Relaxed structures: InS

In InS, one In atom in 16 was replaced by Ga, Hg or Pb. All runs used one cell of 32 atoms, in which the atoms and the lattice relaxed.

InS (Pnnm), relaxed in r2SCAN+rVV10:
{"group": "Pnnm", "cell": {"a": 4.461, "b": 10.727, "c": 3.955}, "sites": [["In", "4g", 0.122, 0.8807, 0], ["S", "4g", 0.0197, 0.3469, 0]]}

Ga substituting for In in InS (Pnnm), 1 in 16, relaxed in r2SCAN:
32
Lattice="-9.4381 0.0117 0 4.7191 -0.0058 7.8849 -0.0137 10.6 0" pbc="T T T"
In -4.111 1.252 0
Ga -8.791 1.379 0
S -0.205 3.55 0
S -4.901 3.65 0
S -4.522 6.947 0
S -9.262 7.02 0
In -5.328 9.337 0
In -0.505 9.496 0
S -7.372 1.651 1.863
In -6.509 4.036 1.94
In -2.914 6.581 1.946
S -2.127 8.975 1.943
S -2.568 1.634 2.002
In -1.778 4.021 1.973
In -7.699 6.566 1.959
S -6.902 8.958 1.972
In 0.567 1.248 3.911
S -4.949 3.641 3.919
S -4.51 6.94 3.917
In -5.321 9.322 3.94
In -0.602 9.317 3.945
In -4.152 1.254 3.973
S -0.23 3.635 3.966
S 0.209 6.934 3.968
S 2.151 1.628 5.883
In -1.79 4.03 5.945
In 2.942 4.015 5.912
In -2.98 6.56 5.926
In 1.805 6.575 5.939
S -2.183 8.952 5.913
S 2.592 8.969 5.942
S -2.653 1.645 6.022

Ga substituting for In in InS (Pnnm), 1 in 16, relaxed in PBEsol (doubtful: it relaxed to a cell whose proportions differ from the given one's by over 8%):
32
Lattice="-8.7644 0.0059 0 4.3822 -0.0029 7.8572 -0.0062 10.6317 0" pbc="T T T"
In -3.824 1.259 0
Ga -8.14 1.364 0
S -0.058 3.597 0
S -4.402 3.71 0
S -4.336 6.909 0
S -8.746 6.989 0
In -4.918 9.353 0
In -0.446 9.516 0
S -6.694 1.598 1.866
In -6.054 4.041 1.935
In -2.681 6.605 1.939
S -2.116 9.053 1.94
S -2.24 1.579 2
In -1.672 4.022 1.968
In -7.139 6.589 1.955
S -6.554 9.035 1.956
In 0.511 1.263 3.894
S -4.447 3.707 3.907
S -0.065 3.704 3.95
S -4.333 6.91 3.9
In -4.927 9.348 3.919
In -0.545 9.345 3.938
In -3.871 1.266 3.963
S 0.05 6.907 3.957
S 2.142 1.576 5.858
In -1.672 4.038 5.922
In 2.71 4.019 5.889
In -2.756 6.586 5.902
In 1.701 6.602 5.918
S -2.172 9.032 5.902
S 2.266 9.05 5.917
S -2.312 1.595 5.992

Ga substituting for In in InS (Pnnm), 1 in 16, relaxed in r2SCAN+rVV10:
32
Lattice="-8.9726 0.0093 0 4.4863 -0.0046 7.8656 -0.0103 10.6524 0" pbc="T T T"
In -3.909 1.256 0
Ga -8.33 1.371 0
S -0.105 3.582 0
S -4.558 3.692 0
S -8.906 7.025 0
S -4.395 6.954 0
In -5.055 9.382 0
In -0.466 9.543 0
S -6.903 1.631 1.866
In -6.189 4.058 1.938
In -2.76 6.612 1.941
S -2.118 9.045 1.939
S -2.345 1.614 2
In -1.7 4.04 1.969
In -7.319 6.595 1.957
S -6.664 9.027 1.961
In 0.532 1.256 3.9
S -4.604 3.686 3.912
S -4.388 6.951 3.905
In -5.057 9.373 3.926
In -0.571 9.368 3.94
In -3.954 1.26 3.965
S -0.118 3.681 3.954
S 0.099 6.946 3.961
S 2.141 1.61 5.866
In 2.786 4.035 5.897
In -1.702 4.054 5.928
In -2.832 6.591 5.909
In 1.727 6.607 5.925
S -2.178 9.022 5.904
S 2.368 9.04 5.927
S -2.417 1.626 5.999

Hg substituting for In in InS (Pnnm), 1 in 16, relaxed in r2SCAN:
32
Lattice="-8.98 0.0022 0 4.49 -0.0011 7.9559 -0.0038 10.8005 0" pbc="T T T"
Hg -8.586 1.211 0
In -3.982 1.318 0
S -4.66 3.749 0
S -0.064 3.748 0
S -8.83 7.038 0
S -4.378 7.094 0
In -5.073 9.537 0
In -0.487 9.462 0
In -1.668 4.116 1.948
S -2.385 1.68 1.97
In -6.247 4.062 2.008
In -7.249 6.681 2.005
In -2.783 6.694 1.982
S -6.63 9.138 2.003
S -2.104 9.142 1.983
S -6.825 1.63 2.06
In -3.958 1.332 3.967
In 0.532 1.331 3.989
S -4.607 3.774 3.99
S -0.117 3.773 3.966
S -4.364 7.074 3.97
S 0.126 7.072 3.986
In -5.02 9.52 3.979
In -0.53 9.519 3.977
S -2.335 1.629 5.896
In -1.757 4.061 5.948
S 2.105 1.679 5.986
In 2.822 4.115 6.008
In -2.759 6.68 5.951
In 1.707 6.693 5.974
S -2.14 9.137 5.953
S 2.386 9.141 5.973

Hg substituting for In in InS (Pnnm), 1 in 16, relaxed in PBEsol:
32
Lattice="-8.4046 0 0 4.2023 0 7.8778 -0.0009 10.8419 0" pbc="T T T"
Hg -8.01 1.241 0
In -3.771 1.332 0
S -8.341 3.779 0
S -4.241 3.806 0
S -8.379 7.037 0
S -4.225 7.066 0
In -0.402 9.521 0
In -4.695 9.555 0
In -1.621 4.106 1.924
S -2.134 1.633 1.972
In -5.898 4.064 1.993
In -6.719 6.728 1.974
In -2.547 6.735 1.962
S -6.31 9.222 1.999
S -2.094 9.22 1.962
S -6.257 1.592 2.082
In -3.824 1.36 3.907
S 0.009 3.855 3.915
S -4.2 7.032 3.937
S 0.003 7.031 3.941
In -0.415 9.521 3.915
In 0.379 1.36 3.971
S -4.194 3.855 3.963
In -4.617 9.521 3.963
S -2.055 1.592 5.796
S 2.068 1.633 5.905
In -1.695 4.064 5.885
In -2.517 6.728 5.904
In 1.655 6.735 5.916
S -2.107 9.222 5.879
S 2.108 9.22 5.916
In 2.582 4.106 5.953

Hg substituting for In in InS (Pnnm), 1 in 16, relaxed in r2SCAN+rVV10:
32
Lattice="-8.538 -0.0002 0 4.269 0.0001 7.9158 -0.0006 10.8823 0" pbc="T T T"
Hg -8.156 1.218 0
In -3.818 1.33 0
S -8.508 3.775 0
S -4.346 3.795 0
S -8.473 7.075 0
S -4.252 7.123 0
In -0.422 9.54 0
In -4.787 9.603 0
In -1.623 4.134 1.933
S -2.199 1.667 1.976
In -5.975 4.089 2
In -6.844 6.74 1.989
In -2.608 6.747 1.97
S -6.38 9.231 2.002
S -2.084 9.229 1.97
S -6.389 1.624 2.086
In -3.848 1.357 3.935
S -0.026 3.839 3.936
In -0.451 9.574 3.941
In 0.421 1.357 3.981
S -4.295 3.839 3.979
S -4.229 7.096 3.952
S 0.04 7.096 3.964
In -4.72 9.573 3.975
S -2.12 1.624 5.83
S 2.07 1.668 5.94
In -1.706 4.089 5.916
In -2.575 6.74 5.927
In 1.661 6.748 5.946
S -2.111 9.231 5.914
S 2.185 9.229 5.946
In 2.646 4.134 5.983

Pb substituting for In in InS (Pnnm), 1 in 16, relaxed in r2SCAN:
32
Lattice="-9.1295 0.0448 0 4.5648 -0.0224 7.9627 -0.0553 10.8529 0" pbc="T T T"
In -4.039 1.331 0
Pb -8.841 1.425 0
S -4.74 3.766 0
S -0.132 4.026 0
S -8.996 6.932 0
S -4.453 7.141 0
In -0.51 9.305 0
In -5.161 9.58 0
S -7.01 1.718 2.002
S -2.429 1.745 1.964
In -6.301 4.139 2.006
In -1.755 4.2 2.006
In -7.387 6.727 2.014
In -2.905 6.758 2.018
S -6.731 9.176 1.99
S -2.182 9.177 2.004
In -4.011 1.328 3.967
In 0.554 1.305 3.996
S -0.153 3.748 3.971
S -4.718 3.771 3.992
S -4.463 7.121 4.011
S 0.101 7.099 3.952
In -0.586 9.547 3.983
In -5.151 9.569 3.98
In -2.823 6.705 5.949
In 1.659 6.736 5.945
S -2.445 1.695 5.96
S 2.136 1.722 5.999
In -1.736 4.116 5.957
In 2.81 4.178 5.956
S -2.166 9.154 5.973
S 2.383 9.155 5.959

Pb substituting for In in InS (Pnnm), 1 in 16, relaxed in PBEsol:
32
Lattice="-8.4756 0.0224 0 4.2378 -0.0112 7.9349 -0.0246 10.8775 0" pbc="T T T"
In -3.808 1.339 0
Pb -8.18 1.391 0
S -4.257 3.822 0
S -8.472 4.061 0
S -8.451 6.865 0
S -4.248 7.096 0
In -0.433 9.317 0
In -4.724 9.579 0
S -6.343 1.666 2.024
S -2.14 1.684 1.966
In -5.867 4.136 2.006
In -1.669 4.173 1.99
In -6.795 6.751 2.003
In -2.643 6.772 2.011
S -6.363 9.244 1.986
S -2.14 9.24 2.007
S 0 3.831 3.944
S -0.018 7.052 3.939
In -3.798 1.345 3.955
In 0.439 1.334 3.98
S -4.238 3.842 3.991
S -4.256 7.063 3.996
In -0.463 9.549 3.974
In -4.701 9.56 3.961
S -2.105 1.655 5.91
In -1.63 4.124 5.929
In 2.569 4.162 5.945
In -2.557 6.74 5.932
In 1.595 6.761 5.924
S -2.126 9.233 5.949
S 2.097 9.229 5.928
S 2.098 1.672 5.969

Pb substituting for In in InS (Pnnm), 1 in 16, relaxed in r2SCAN+rVV10:
32
Lattice="-8.6709 0.0237 0 4.3355 -0.0119 7.9497 -0.0272 10.9124 0" pbc="T T T"
In -3.873 1.332 0
Pb -8.365 1.389 0
S -4.404 3.804 0
S -0.037 4.026 0
S -8.607 6.937 0
S -4.302 7.148 0
In -0.466 9.36 0
In -4.854 9.62 0
S -6.538 1.695 2.022
S -2.228 1.715 1.966
In -5.993 4.156 2.008
In -1.688 4.197 1.995
In -6.97 6.764 2.007
In -2.721 6.784 2.015
S -6.463 9.247 1.989
S -2.149 9.243 2.008
S 0.026 7.112 3.946
In -3.852 1.335 3.962
In 0.484 1.323 3.987
S -4.383 3.815 3.996
S -0.048 3.803 3.954
S -4.31 7.124 4.004
In -4.837 9.607 3.973
In -0.501 9.595 3.977
S -2.202 1.683 5.928
In -1.657 4.144 5.942
In -2.635 6.752 5.943
In 1.615 6.772 5.935
S 2.186 9.231 5.942
S 2.107 1.703 5.984
In 2.647 4.185 5.955
S -2.128 9.235 5.96
